Relaxed structures: RuIrCu

Films of RuIrCu were cut with (001), (100), (110) or (101) faces. Each has the bulk's composition, and bare surfaces. The in-plane lattice was held at the bulk's, and all atoms relaxed.

RuIrCu (P4/nmm), relaxed in PBEsol:
{"group": "P4/nmm", "origin": 2, "cell": {"a": 2.683, "c": 10.833}, "sites": [["Cu", "2c", 0.25, 0.25, 0.574], ["Ir", "2c", 0.25, 0.25, 0.2575], ["Ru", "2c", 0.25, 0.25, 0.9091]]}

RuIrCu (P4/nmm), relaxed in r2SCAN+D3(BJ)-ATM:
{"group": "P4/nmm", "origin": 2, "cell": {"a": 2.691, "c": 10.844}, "sites": [["Cu", "2c", 0.25, 0.25, 0.5735], ["Ir", "2c", 0.25, 0.25, 0.2579], ["Ru", "2c", 0.25, 0.25, 0.9085]]}

The (001) surface of RuIrCu (P4/nmm), 10.8 Å film, relaxed in r2SCAN:
6
Lattice="2.6952 0 0 0 2.6952 0 0 0 21.859" pbc="T T F"
Ru 1.348 0 6.534
Ir 0 1.348 8.272
Cu 1.348 0 10.122
Cu 0 1.348 11.737
Ir 1.348 0 13.587
Ru 0 1.348 15.325

The (001) surface of RuIrCu (P4/nmm), 10.8 Å film, relaxed in PBEsol:
6
Lattice="2.6831 0 0 0 2.6831 0 0 0 21.859" pbc="T T F"
Ru 1.342 0 6.545
Ir 0 1.342 8.281
Cu 1.342 0 10.123
Cu 0 1.342 11.737
Ir 1.342 0 13.578
Ru 0 1.342 15.314

The (001) surface of RuIrCu (P4/nmm), 10.8 Å film, relaxed in r2SCAN+D3(BJ)-ATM:
6
Lattice="2.6908 0 0 0 2.6908 0 0 0 21.859" pbc="T T F"
Ru 1.345 0 6.543
Ir 0 1.345 8.283
Cu 1.345 0 10.127
Cu 0 1.345 11.732
Ir 1.345 0 13.576
Ru 0 1.345 15.316

The (100) surface of RuIrCu (P4/nmm), 10.7 Å film, relaxed in r2SCAN:
24
Lattice="2.6952 0 0 0 10.8699 0 0 0 22.3943" pbc="T T F"
Ru 1.348 0.84 6.62
Cu 1.348 4.607 6.619
Ir 1.348 8.09 6.6
Ir 0 2.733 7.711
Cu 0 6.246 7.821
Ru 0 9.928 7.861
Ru 1.348 1.013 9.18
Cu 1.348 4.586 9.172
Ir 1.348 8.059 9.197
Ir 0 2.798 10.54
Cu 0 6.216 10.515
Ru 0 9.91 10.549
Ru 1.348 0.96 11.845
Cu 1.348 4.654 11.879
Ir 1.348 8.072 11.854
Ir 0 2.811 13.197
Cu 0 6.284 13.222
Ru 0 9.857 13.214
Ru 1.348 0.942 14.533
Cu 1.348 4.624 14.573
Ir 1.348 8.136 14.683
Ir 0 2.78 15.795
Cu 0 6.263 15.775
Ru 0 10.03 15.774

The (100) surface of RuIrCu (P4/nmm), 10.7 Å film, relaxed in PBEsol:
24
Lattice="2.6831 0 0 0 10.8325 0 0 0 22.3943" pbc="T T F"
Ru 1.342 0.834 6.635
Cu 1.342 4.59 6.633
Ir 1.342 8.075 6.611
Ir 0 2.723 7.73
Cu 0 6.234 7.829
Ru 0 9.896 7.889
Ru 1.342 1 9.185
Cu 1.342 4.571 9.174
Ir 1.342 8.031 9.207
Ir 0 2.79 10.539
Cu 0 6.195 10.517
Ru 0 9.878 10.551
Ru 1.342 0.955 11.844
Cu 1.342 4.637 11.878
Ir 1.342 8.043 11.855
Ir 0 2.801 13.187
Cu 0 6.262 13.22
Ru 0 9.833 13.209
Ru 1.342 0.937 14.505
Cu 1.342 4.599 14.566
Ir 1.342 8.109 14.664
Ir 0 2.758 15.783
Cu 0 6.242 15.761
Ru 0 9.999 15.76

The (100) surface of RuIrCu (P4/nmm), 10.7 Å film, relaxed in r2SCAN+D3(BJ)-ATM:
24
Lattice="2.6908 0 0 0 10.8452 0 0 0 22.3943" pbc="T T F"
Ru 1.345 0.84 6.625
Cu 1.345 4.601 6.623
Ir 1.345 8.067 6.604
Ir 0 2.732 7.718
Cu 0 6.23 7.831
Ru 0 9.904 7.867
Ru 1.345 1.009 9.184
Cu 1.345 4.577 9.176
Ir 1.345 8.038 9.201
Ir 0 2.795 10.541
Cu 0 6.2 10.516
Ru 0 9.888 10.55
Ru 1.345 0.957 11.844
Cu 1.345 4.646 11.878
Ir 1.345 8.05 11.853
Ir 0 2.807 13.194
Cu 0 6.268 13.219
Ru 0 9.836 13.21
Ru 1.345 0.941 14.527
Cu 1.345 4.616 14.563
Ir 1.345 8.114 14.676
Ir 0 2.778 15.79
Cu 0 6.244 15.771
Ru 0 10.006 15.769

The (110) surface of RuIrCu (P4/nmm), 7.6 Å film, relaxed in r2SCAN:
24
Lattice="10.8699 0 0 0 3.8116 0 0 0 18.6938" pbc="T T F"
Ir 8.043 0.953 6.531
Ir 2.827 2.859 6.531
Ru 0.961 0.953 6.616
Cu 4.628 0.953 6.556
Cu 6.242 2.859 6.556
Ru 9.909 2.859 6.616
Ru 9.912 0.953 8.296
Ru 0.958 2.859 8.296
Ir 2.785 0.953 8.39
Cu 6.248 0.953 8.412
Cu 4.622 2.859 8.412
Ir 8.084 2.859 8.39
Cu 4.622 0.953 10.282
Ir 8.084 0.953 10.303
Ir 2.785 2.859 10.303
Cu 6.248 2.859 10.282
Ru 0.958 0.953 10.397
Ru 9.912 2.859 10.397
Cu 6.242 0.953 12.138
Ru 9.909 0.953 12.078
Ru 0.961 2.859 12.078
Cu 4.628 2.859 12.138
Ir 2.827 0.953 12.162
Ir 8.043 2.859 12.162

The (110) surface of RuIrCu (P4/nmm), 7.6 Å film, relaxed in PBEsol:
24
Lattice="10.8325 0 0 0 3.7945 0 0 0 18.6938" pbc="T T F"
Ir 8.02 0.949 6.547
Ir 2.813 2.846 6.547
Ru 0.952 0.949 6.626
Cu 4.608 0.949 6.558
Cu 6.224 2.846 6.558
Ru 9.881 2.846 6.626
Ru 9.881 0.949 8.314
Ru 0.951 2.846 8.314
Ir 2.779 0.949 8.395
Cu 6.226 0.949 8.411
Cu 4.606 2.846 8.411
Ir 8.054 2.846 8.395
Cu 4.606 0.949 10.283
Ir 8.054 0.949 10.299
Ir 2.779 2.846 10.299
Cu 6.226 2.846 10.283
Ru 0.951 0.949 10.379
Ru 9.881 2.846 10.379
Ir 2.813 0.949 12.147
Cu 6.224 0.949 12.136
Ru 9.881 0.949 12.068
Ru 0.952 2.846 12.068
Cu 4.608 2.846 12.136
Ir 8.02 2.846 12.147

The (110) surface of RuIrCu (P4/nmm), 7.6 Å film, relaxed in r2SCAN+D3(BJ)-ATM:
24
Lattice="10.8452 0 0 0 3.8054 0 0 0 18.6938" pbc="T T F"
Ir 8.021 0.951 6.534
Ir 2.824 2.854 6.534
Ru 0.959 0.951 6.618
Cu 4.621 0.951 6.559
Cu 6.224 2.854 6.559
Ru 9.886 2.854 6.618
Ru 9.889 0.951 8.301
Ru 0.956 2.854 8.301
Ir 2.783 0.951 8.392
Cu 6.232 0.951 8.415
Cu 4.613 2.854 8.415
Ir 8.063 2.854 8.392
Cu 4.613 0.951 10.279
Ir 8.063 0.951 10.302
Ir 2.783 2.854 10.302
Cu 6.232 2.854 10.279
Ru 0.956 0.951 10.393
Ru 9.889 2.854 10.393
Cu 6.224 0.951 12.135
Ru 9.886 0.951 12.075
Ru 0.959 2.854 12.075
Cu 4.621 2.854 12.135
Ir 2.824 0.951 12.16
Ir 8.021 2.854 12.16

The (101) surface of RuIrCu (P4/nmm), 10.4 Å film, relaxed in r2SCAN:
24
Lattice="11.199 0 0 0 2.6952 0 0 0 22.5921" pbc="T T F"
Cu 4.084 0 6.677
Ru 9.65 1.348 6.658
Ir 7.575 0 7.339
Ir 2.04 1.348 7.442
Cu 5.47 1.348 8.18
Ru 11.144 0 8.275
Cu 3.54 0 9.148
Ru 8.921 1.348 9.11
Ir 6.85 0 9.996
Ir 1.42 1.348 10.003
Cu 4.756 1.348 10.834
Ru 10.5 0 10.861
Ru 8.332 1.348 11.731
Cu 2.877 0 11.758
Ir 6.213 0 12.589
Ir 0.783 1.348 12.596
Cu 4.094 1.348 13.444
Ru 9.912 0 13.482
Ru 7.689 1.348 14.317
Cu 2.163 0 14.412
Ir 5.594 0 15.151
Ir 0.058 1.348 15.253
Ru 9.183 0 15.934
Cu 3.549 1.348 15.915

The (101) surface of RuIrCu (P4/nmm), 10.4 Å film, relaxed in PBEsol:
24
Lattice="11.1599 0 0 0 2.6831 0 0 0 22.5921" pbc="T T F"
Cu 4.07 0 6.688
Ru 9.618 1.342 6.675
Ir 7.546 0 7.353
Ir 2.03 1.342 7.455
Cu 5.45 1.342 8.194
Ru 11.102 0 8.292
Ru 8.899 1.342 9.115
Cu 3.522 0 9.153
Ir 6.83 0 9.997
Ir 1.416 1.342 10.013
Cu 4.741 1.342 10.833
Ru 10.463 0 10.864
Ru 8.304 1.342 11.728
Cu 2.866 0 11.759
Ir 6.191 0 12.579
Ir 0.777 1.342 12.595
Cu 4.085 1.342 13.439
Ru 9.868 0 13.477
Ru 7.665 1.342 14.3
Cu 2.157 0 14.398
Ir 5.577 0 15.137
Ir 0.061 1.342 15.239
Ru 9.149 0 15.918
Cu 3.537 1.342 15.904

The (101) surface of RuIrCu (P4/nmm), 10.4 Å film, relaxed in r2SCAN+D3(BJ)-ATM:
24
Lattice="11.1741 0 0 0 2.6908 0 0 0 22.5921" pbc="T T F"
Cu 4.084 0 6.685
Ru 9.628 1.345 6.663
Ir 7.552 0 7.344
Ir 2.038 1.345 7.444
Cu 5.455 1.345 8.193
Ru 11.12 0 8.279
Ru 8.901 1.345 9.113
Cu 3.532 0 9.153
Ir 6.833 0 9.999
Ir 1.42 1.345 10.005
Cu 4.743 1.345 10.835
Ru 10.476 0 10.861
Ru 8.315 1.345 11.731
Cu 2.873 0 11.757
Ir 6.197 0 12.587
Ir 0.783 1.345 12.593
Cu 4.085 1.345 13.439
Ru 9.89 0 13.479
Ru 7.671 1.345 14.313
Cu 2.161 0 14.399
Ir 5.578 0 15.148
Ir 0.064 1.345 15.248
Ru 9.163 0 15.929
Cu 3.532 1.345 15.907
